Computed properties of CrMo2C2 (R-3m)

CrMo2C2 was built from VMo2C2 (R-3m) by replacing V by Cr.

Our DFT code relaxed the cell in r2SCAN, with our DFT code's soft PAW datasets, plane waves to 500 eV, Gaussian smearing of 0.1 eV. A copy was also relaxed with the hybrid HSE06 (our DFT code) and PBEsol (our DFT code).

Computing times, on virtual CPUs of a shared AMD EPYC server
Method | k-points | One run
r2SCAN (our DFT code) | 15×15×15 | 2.4 min on 1 CPU
r2SCAN (VASP) | 15×15×15 | not given
PBEsol (our DFT code) | 15×15×15 | 77 s on 1 CPU
r2SCAN+rVV10 (our DFT code) | 15×15×15 | 81 s on 1 CPU
HISS (our DFT code) | 12×12×12 | 40 s on 16 CPUs
HSE06 (our DFT code) | 12×12×12 | 46 s on 16 CPUs
RPA@PBEsol (VASP) | n/a | not given
One run is the wall time to compute the 5-atom cell from scratch, at fixed geometry with those k-points, plus any analysis of its bands, orbitals and charges, which differs between methods. The RPA's time for a cell covers about twenty starts of its program, on the primitive cell and several k-meshes, which count as one run.

r2SCAN tends to overstate a metal's moments. The formation energy's elemental references include diamond-cubic C. HSE06 tends to make a metal's bands too wide and its moments too large, so a GGA is often nearer to measurement. Bulk CrMo2C2 was computed with parallel spins. At its relaxed geometry under PBEsol, the lower of two antiparallel starts ends within 15 meV per magnetic atom, so the true order is left open. That test may not hold for r2SCAN, which finds much larger moments.

Property | Method and value
Formation energy (eV/atom) | r2SCAN gives −0.037, HSE06 gives 0.062, PBEsol gives −0.020
Spin moment per atom (μB) | r2SCAN gives 0.41, HSE06 gives 0.41, PBEsol gives 0.22
Volume per atom (Å³) | r2SCAN gives 11.10, HSE06 gives 10.98, PBEsol gives 10.67
Bulk modulus (GPa) | PBEsol gives 285

It has no band gap in r2SCAN, and the states at the Fermi level are mainly Mo d and Cr d. It has none in HISS or HSE06 either.

At 0 K, PBEsol finds no imaginary vibration at the zone centre. The RPA's numerical error is about 5 meV per atom in a crystal with a clear gap and 15 in one without (40 in a magnetic metal), or at times three times that, so it doesn't resolve smaller differences. Its formation energies count from magnetic elements whose own energies can be 0.1 to 0.2 eV per atom off. In RPA@PBEsol (VASP), at the r2SCAN geometry and so with some strain energy, this crystal's formation energy from the elements is 0.013 eV/atom.

The crystal is trigonal (R-3m). Its primitive cell in POSCAR format:
CrMo2C2
1.0
-3.0423 0 0
1.5212 -2.6347 0
1.5212 0.8782 6.9242
C Cr Mo
2 1 2
Direct
0.7807 0.3904 0.1711
0.2193 0.6096 0.8289
0 0 0
0.4443 0.2222 0.6665
0.5557 0.7778 0.3335